Relaxed structures: CaYAuAg

One point defect at a time was put into CaYAuAg: Ca vacancy; Ag-on-Au antisite. The perfect cell has 32 atoms. Its lattice was held, and the atoms relaxed.

CaYAuAg (F-43m), relaxed in PBEsol (Quantum ESPRESSO):
{"group": "F-43m", "cell": {"a": 7.126}, "sites": [["Ag", "4d", 0.25, 0.25, 0.75], ["Au", "4c", 0.25, 0.25, 0.25], ["Ca", "4a", 0, 0, 0], ["Y", "4b", 0, 0, 0.5]]}

A neutral Ca vacancy in CaYAuAg (F-43m), 32-atom cell, relaxed in r2SCAN (VASP):
{"group": "F-43m", "cell": {"a": 14.415}, "sites": [["Ag", "16e", 0.1232, 0.1232, 0.6232], ["Ag", "16e", 0.1259, 0.1259, 0.1259], ["Au", "16e", 0.1236, 0.1236, 0.3764], ["Au", "16e", 0.129, 0.129, 0.871], ["Ca", "4b", 0, 0, 0.5], ["Ca", "24g", 0.0006, 0.25, 0.25], ["Y", "4c", 0.25, 0.25, 0.25], ["Y", "4d", 0.25, 0.25, 0.75], ["Y", "24f", 0, 0, 0.2417]]}

A neutral Ca vacancy in CaYAuAg (F-43m), 32-atom cell, relaxed in PBEsol (Quantum ESPRESSO):
{"group": "F-43m", "cell": {"a": 14.253}, "sites": [["Ag", "16e", 0.1232, 0.1232, 0.6232], ["Ag", "16e", 0.1257, 0.1257, 0.1257], ["Au", "16e", 0.1235, 0.1235, 0.3765], ["Au", "16e", 0.1286, 0.1286, 0.8714], ["Ca", "4b", 0, 0, 0.5], ["Ca", "24g", 0.0005, 0.25, 0.25], ["Y", "4c", 0.25, 0.25, 0.25], ["Y", "4d", 0.25, 0.25, 0.75], ["Y", "24f", 0, 0, 0.2421]]}

A neutral Ag-on-Au antisite in CaYAuAg (F-43m), 32-atom cell, relaxed in r2SCAN (VASP):
{"group": "F-43m", "cell": {"a": 14.415}, "sites": [["Ag", "4a", 0, 0, 0], ["Ag", "4c", 0.25, 0.25, 0.25], ["Ag", "4d", 0.25, 0.25, 0.75], ["Ag", "24f", 0, 0, 0.2473], ["Au", "4b", 0, 0, 0.5], ["Au", "24g", 0, 0.25, 0.25], ["Ca", "16e", 0.1243, 0.1243, 0.6243], ["Ca", "16e", 0.1259, 0.1259, 0.1259], ["Y", "16e", 0.1246, 0.1246, 0.3754], ["Y", "16e", 0.1269, 0.1269, 0.8731]]}

A neutral Ag-on-Au antisite in CaYAuAg (F-43m), 32-atom cell, relaxed in PBEsol (Quantum ESPRESSO):
{"group": "F-43m", "cell": {"a": 14.253}, "sites": [["Ag", "4a", 0, 0, 0], ["Ag", "4c", 0.25, 0.25, 0.25], ["Ag", "4d", 0.25, 0.25, 0.75], ["Ag", "24f", 0, 0, 0.2477], ["Au", "4b", 0, 0, 0.5], ["Au", "24g", 0, 0.25, 0.25], ["Ca", "16e", 0.1244, 0.1244, 0.6244], ["Ca", "16e", 0.1258, 0.1258, 0.1258], ["Y", "16e", 0.1247, 0.1247, 0.3753], ["Y", "16e", 0.1267, 0.1267, 0.8733]]}
